Relaxed structures: IrRhZn4Si2

In IrRhZn4Si2, every Rh atom was replaced by Cu or Ag. Each began in the structure of IrRhZn4Si2, and the atoms and the lattice relaxed within its symmetry.

IrRhZn4Si2 (P-6m2), relaxed in LDA (GPAW):
{"group": "P-6m2", "cell": {"a": 4.001, "c": 8.095}, "sites": [["Ir", "1d", "1/3", "2/3", 0.5], ["Rh", "1a", 0, 0, 0], ["Si", "1e", "2/3", "1/3", 0], ["Si", "1f", "2/3", "1/3", 0.5], ["Zn", "2g", 0, 0, 0.3209], ["Zn", "2h", "1/3", "2/3", 0.1759]]}

IrRhZn4Si2 (P-6m2), relaxed in mBEEF (VASP):
{"group": "P-6m2", "cell": {"a": 4.036, "c": 8.235}, "sites": [["Ir", "1d", "1/3", "2/3", 0.5], ["Rh", "1a", 0, 0, 0], ["Si", "1e", "2/3", "1/3", 0], ["Si", "1f", "2/3", "1/3", 0.5], ["Zn", "2g", 0, 0, 0.3228], ["Zn", "2h", "1/3", "2/3", 0.1769]]}

IrRhZn4Si2 (P-6m2), relaxed in vdW-DF-cx (SIESTA):
{"group": "P-6m2", "cell": {"a": 4.064, "c": 8.166}, "sites": [["Ir", "1d", "1/3", "2/3", 0.5], ["Rh", "1a", 0, 0, 0], ["Si", "1e", "2/3", "1/3", 0], ["Si", "1f", "2/3", "1/3", 0.5], ["Zn", "2g", 0, 0, 0.3214], ["Zn", "2h", "1/3", "2/3", 0.1751]]}

IrCuZn4Si2 (P-6m2), relaxed in LDA (GPAW):
{"group": "P-6m2", "cell": {"a": 4.04, "c": 7.784}, "sites": [["Cu", "1a", 0, 0, 0], ["Ir", "1d", "1/3", "2/3", 0.5], ["Si", "1e", "2/3", "1/3", 0], ["Si", "1f", "2/3", "1/3", 0.5], ["Zn", "2g", 0, 0, 0.3222], ["Zn", "2h", "1/3", "2/3", 0.1698]]}

IrCuZn4Si2 (P-6m2), relaxed in r2SCAN (our DFT code):
{"group": "P-6m2", "cell": {"a": 4.077, "c": 7.966}, "sites": [["Cu", "1a", 0, 0, 0], ["Ir", "1d", "1/3", "2/3", 0.5], ["Si", "1e", "2/3", "1/3", 0], ["Si", "1f", "2/3", "1/3", 0.5], ["Zn", "2g", 0, 0, 0.3242], ["Zn", "2h", "1/3", "2/3", 0.1705]]}

IrCuZn4Si2 (P-6m2), relaxed in mBEEF (VASP):
{"group": "P-6m2", "cell": {"a": 4.07, "c": 7.952}, "sites": [["Cu", "1a", 0, 0, 0], ["Ir", "1d", "1/3", "2/3", 0.5], ["Si", "1e", "2/3", "1/3", 0], ["Si", "1f", "2/3", "1/3", 0.5], ["Zn", "2g", 0, 0, 0.3262], ["Zn", "2h", "1/3", "2/3", 0.174]]}

IrCuZn4Si2 (P-6m2), relaxed in vdW-DF-cx (SIESTA):
{"group": "P-6m2", "cell": {"a": 4.104, "c": 7.88}, "sites": [["Cu", "1a", 0, 0, 0], ["Ir", "1d", "1/3", "2/3", 0.5], ["Si", "1e", "2/3", "1/3", 0], ["Si", "1f", "2/3", "1/3", 0.5], ["Zn", "2g", 0, 0, 0.3226], ["Zn", "2h", "1/3", "2/3", 0.171]]}

IrAgZn4Si2 (P-6m2), unstable to distortion according to a learned potential, relaxed in LDA (GPAW):
{"group": "P-6m2", "cell": {"a": 4.131, "c": 7.947}, "sites": [["Ag", "1a", 0, 0, 0], ["Ir", "1d", "1/3", "2/3", 0.5], ["Si", "1e", "2/3", "1/3", 0], ["Si", "1f", "2/3", "1/3", 0.5], ["Zn", "2g", 0, 0, 0.3339], ["Zn", "2h", "1/3", "2/3", 0.1797]]}

IrAgZn4Si2 (P-6m2), unstable to distortion according to a learned potential, relaxed in r2SCAN (our DFT code):
{"group": "P-6m2", "cell": {"a": 4.17, "c": 8.142}, "sites": [["Ag", "1a", 0, 0, 0], ["Ir", "1d", "1/3", "2/3", 0.5], ["Si", "1e", "2/3", "1/3", 0], ["Si", "1f", "2/3", "1/3", 0.5], ["Zn", "2g", 0, 0, 0.3362], ["Zn", "2h", "1/3", "2/3", 0.1812]]}

IrAgZn4Si2 (P-6m2), unstable to distortion according to a learned potential, relaxed in mBEEF (VASP):
{"group": "P-6m2", "cell": {"a": 4.152, "c": 8.139}, "sites": [["Ag", "1a", 0, 0, 0], ["Ir", "1d", "1/3", "2/3", 0.5], ["Si", "1e", "2/3", "1/3", 0], ["Si", "1f", "2/3", "1/3", 0.5], ["Zn", "2g", 0, 0, 0.3387], ["Zn", "2h", "1/3", "2/3", 0.1793]]}

IrAgZn4Si2 (P-6m2), unstable to distortion according to a learned potential, relaxed in vdW-DF-cx (SIESTA):
{"group": "P-6m2", "cell": {"a": 4.196, "c": 8.061}, "sites": [["Ag", "1a", 0, 0, 0], ["Ir", "1d", "1/3", "2/3", 0.5], ["Si", "1e", "2/3", "1/3", 0], ["Si", "1f", "2/3", "1/3", 0.5], ["Zn", "2g", 0, 0, 0.3335], ["Zn", "2h", "1/3", "2/3", 0.1804]]}

IrAgZn4Si2 (P-6m2), held on the lattice of IrRhZn4Si2, relaxed in PBEsol (our DFT code):
{"group": "P-6m2", "cell": {"a": 4.03, "c": 8.182}, "sites": [["Ag", "1a", 0, 0, 0], ["Ir", "1d", "1/3", "2/3", 0.5], ["Si", "1e", "2/3", "1/3", 0], ["Si", "1f", "2/3", "1/3", 0.5], ["Zn", "2g", 0, 0, 0.3319], ["Zn", "2h", "1/3", "2/3", 0.1822]]}

IrAgZn4Si2 (P-6m2), held on the lattice of IrRhZn4Si2, relaxed in LDA (GPAW):
{"group": "P-6m2", "cell": {"a": 4.001, "c": 8.095}, "sites": [["Ag", "1a", 0, 0, 0], ["Ir", "1d", "1/3", "2/3", 0.5], ["Si", "1e", "2/3", "1/3", 0], ["Si", "1f", "2/3", "1/3", 0.5], ["Zn", "2g", 0, 0, 0.3311], ["Zn", "2h", "1/3", "2/3", 0.1824]]}

IrAgZn4Si2 (P-6m2), held on the lattice of IrRhZn4Si2, relaxed in r2SCAN (our DFT code):
{"group": "P-6m2", "cell": {"a": 4.039, "c": 8.241}, "sites": [["Ag", "1a", 0, 0, 0], ["Ir", "1d", "1/3", "2/3", 0.5], ["Si", "1e", "2/3", "1/3", 0], ["Si", "1f", "2/3", "1/3", 0.5], ["Zn", "2g", 0, 0, 0.3334], ["Zn", "2h", "1/3", "2/3", 0.182]]}

IrAgZn4Si2 (P-6m2), held on the lattice of IrRhZn4Si2, relaxed in mBEEF (VASP):
{"group": "P-6m2", "cell": {"a": 4.036, "c": 8.236}, "sites": [["Ag", "1a", 0, 0, 0], ["Ir", "1d", "1/3", "2/3", 0.5], ["Si", "1e", "2/3", "1/3", 0], ["Si", "1f", "2/3", "1/3", 0.5], ["Zn", "2g", 0, 0, 0.3321], ["Zn", "2h", "1/3", "2/3", 0.1848]]}

IrAgZn4Si2 (P-6m2), held on the lattice of IrRhZn4Si2, relaxed in vdW-DF-cx (SIESTA):
{"group": "P-6m2", "cell": {"a": 4.064, "c": 8.167}, "sites": [["Ag", "1a", 0, 0, 0], ["Ir", "1d", "1/3", "2/3", 0.5], ["Si", "1e", "2/3", "1/3", 0], ["Si", "1f", "2/3", "1/3", 0.5], ["Zn", "2g", 0, 0, 0.3316], ["Zn", "2h", "1/3", "2/3", 0.1821]]}
